Trigonal Ag2GaInO4 from first principles

Ag2GaInO4 was built from Ag2GaAlO4 (P-3m1) by replacing Al by In.

VASP relaxed the cell in r2SCAN, with PBE PAW potentials (O, Ga_d, Ag, In_d), a 520 eV cutoff, Gaussian smearing of 0.1 eV. That geometry also served for the hybrid HSE06 (VASP). A copy was also relaxed with PBEsol (VASP).

Computing times, on virtual CPUs of a shared Intel Xeon server
Method | k-points | One run
r2SCAN (VASP) | 14×14×3 | 5.2 min on 1 CPU
PBEsol (VASP) | 14×14×3 | 2.1 min on 1 CPU
r2SCAN+rVV10 (VASP) | 14×14×3 | 8.9 min on 1 CPU
TASK (VASP) | 14×14×3 | 22 min on 1 CPU
PBEsol0 (VASP) | 8×8×2 | 12 min on 16 CPUs
HSE06 (VASP) | 8×8×2 | 22 min on 16 CPUs
One run is the wall time to compute the 8-atom cell from scratch, at fixed geometry with those k-points, plus any analysis of its bands, orbitals and charges, which differs between methods.

For the thermal conductivity, force constants were fitted to randomly displaced supercells, with k-meshes of their own, for the phonons' Boltzmann equation with three-phonon, four-phonon and isotope scattering. The crystal is perfect, ordered and at its 0 K volume, and conduction and scattering by electrons are left out. With r2SCAN or PBEsol, half of about 90 measured crystals came within a fifth and nine in ten within a factor of 2, not counting the softest and most anharmonic, for which no value is given. Where no program gave Born charges under r2SCAN, PBEsol's were used, which in eleven tests changed a value by up to 4%. A random alloy can conduct several times less than an ordered one, and tens of times less if its masses differ widely. A learned potential lacks long-range dipole forces, and is typically 10 to 25% from DFT.

Property | r2SCAN | HSE06 | PBEsol
Band gap (eV) | 0.82 | 1.75 | 0.37
Formation energy (eV/atom) | −1.311 | n/a | −1.173
Volume per atom (Å³) | 13.38 | n/a | 13.26
Mean lattice thermal conductivity at 300 K (W/(m K)) | 14.1 | n/a | 12.9

In r2SCAN the gap is indirect; the valence edge is mainly Ag d and O p. The hybrid PBEsol0 in the program VASP disagrees on the band gap, giving 2.37 eV.

At 0 K, r2SCAN finds no imaginary vibration at the zone centre.

Trigonal, P-3m1 (No. 164), with a = 3.134 Å, c = 12.585 Å
O 2d (1/3, 2/3, 0.0760), 2d (1/3, 2/3, 0.4082)
In 1b (0, 0, 1/2)
Ga 1a (0, 0, 0)
Ag 2d (1/3, 2/3, 0.2424)